Relaxed structures: Pt6GeSi2

In Pt6GeSi2, every Ge atom was replaced by Ti, Pd, Sn or Pb. Each began in the structure of Pt6GeSi2, and the atoms and the lattice relaxed within its symmetry.

Pt6PbSi2 (P-62m), held on the lattice of Pt6GeSi2, relaxed in PBEsol (VASP):
{"group": "P-62m", "cell": {"a": 6.624, "c": 3.482}, "sites": [["Pb", "1b", 0, 0, 0.5], ["Pt", "3f", 0, 0.3044, 0], ["Pt", "3g", 0, 0.6074, 0.5], ["Si", "2c", "1/3", "2/3", 0]]}
